Orthorhombic ScTiNi4AlGa from first principles

ScTiNi4AlGa was modelled from ScZrNi4Al2 (P-6m2) by replacing Zr by Ti, then replacing 50% of the Al by Ga in an ordered pattern.

We optimised the atoms and lattice with plane-wave r2SCAN in our DFT code, keeping the symmetry. We then ran the hybrid HSE06 (our DFT code) on the result. For comparison we relaxed it with the machine-learned potential SevenNet-0.

Computing times, on virtual CPUs of a shared AMD EPYC server
Method | k-points | One run
r2SCAN (our DFT code) | 8×8×8 | 3.9 min on 2 CPUs
r2SCAN (VASP) | 8×8×8 | not given
r2SCAN (our DFT code, second run) | 8×8×8 | 6 min on 8 CPUs
rMS-RPBEl (VASP) | 8×8×8 | not given
HSE06 (our DFT code) | 8×8×8 | 3.7 min on 16 CPUs
SevenNet-0 | n/a | under 1 s on 1 CPU
One run is the wall time to compute the 16-atom cell from scratch, at fixed geometry with those k-points, plus any analysis of its bands, orbitals and charges, which differs between methods.

The properties listed below are for a state with no moment on Ni. HSE06 tends to make a metal's bands too wide and its moments too large, so a GGA is often nearer to measurement. The density of states is a broadened average over interpolated bands, and can be 20% or more from the value at the Fermi level itself.

The crystal is orthorhombic (Imm2). Its primitive cell in extended XYZ format, in Å:
16
Lattice="-4.0171 0 0 0 6.9596 0 2.0086 -3.4798 -7.8297" pbc="T T T"
Ga 0 -2.322 -5.802
Ga -2.009 1.158 -2.028
Al -2.009 1.162 -5.798
Al 0 4.641 -2.032
Sc 0 0.016 0
Sc -2.009 3.464 0
Ni -2.009 3.476 -5.131
Ni 0 0.004 -5.142
Ni -2.009 3.484 -2.688
Ni 0 -0.004 -2.698
Ni -2.009 -1.157 -6.433
Ni 0 2.317 -6.45
Ni -2.009 5.797 -1.38
Ni 0 2.323 -1.397
Ti -2.009 -1.16 -3.902
Ti 0 2.32 -3.928

At 0 K, SevenNet-0 finds no imaginary vibration in a supercell of 32 atoms.

Method | Formation energy (eV/atom) | Volume per atom (Å³) | Bulk modulus (GPa) | Density of states within 0.4 eV of E_F (states/eV per atom)
r2SCAN | −0.562 | 13.68 | n/a | 0.67
HSE06 | n/a | n/a | n/a | 0.52
SevenNet-0 | −0.606 | 13.98 | 137 | n/a

It has no band gap in r2SCAN. It has none in HSE06 either.